Crystal record: Pb3Hf3Al2C2 (P-4m2)

Pb3Hf3Al2C2 was derived from Ba3Hf3Al2N2 (P-4m2; itself made from La3AlN by substitution) by replacing N by C, then replacing Ba by Pb.

How was it computed?
PBE: plane-wave DFT (VASP), gave the structure
PET-OMat-S: machine-learned potential, relaxed for itself

Computing times, on virtual CPUs of a shared server
Method | k-points | One run
PBE (VASP) | 8×8×4 | 3.7 min on 2 CPUs
r2SCAN (VASP) | 8×8×4 | 7.5 min on 1 CPU
PET-OMat-S | n/a | under 1 s on 1 CPU
One run is the wall time to compute the 10-atom cell from scratch, at fixed geometry with those k-points, plus any analysis of its bands, orbitals and charges, which differs between methods.

The cell's proportions changed by 28% as it relaxed. A machine-learned potential finds that this structure, once disturbed, distorts and gains at least 103 meV per atom. The density of states is a broadened average over interpolated bands, and can be 20% or more from the value at the Fermi level itself. The formation energy's elemental references include diamond-cubic C.

What does the calculation predict?
Formation energy (eV/atom): PBE gives 0.302, PET-OMat-S gives 0.311
Volume per atom (Å³): PBE gives 22.44, PET-OMat-S gives 22.74
Density of states at E_F (states/eV per atom): PBE gives 0.50

It has no band gap in PBE.

What is known of its stability?
At 0 K, PET-OMat-S finds it unstable, with imaginary vibration at the zone centre (down to 76i cm⁻¹). In PBE it is unstable against its elements.

Where are the atoms?
The crystal is tetragonal (P-4m2). Its primitive cell in POSCAR format:
Pb3Hf3Al2C2
1.0
4.2647 0 0
0 4.2647 0
0 0 12.337
C Al Pb Hf
2 2 3 3
Direct
0.5 0.5 0.3262
0.5 0.5 0.6738
0 0 0
0 0 0.5
0 0.5 0.2141
0.5 0.5 0
0.5 0 0.7859
0.5 0 0.3029
0 0.5 0.6971
0.5 0.5 0.5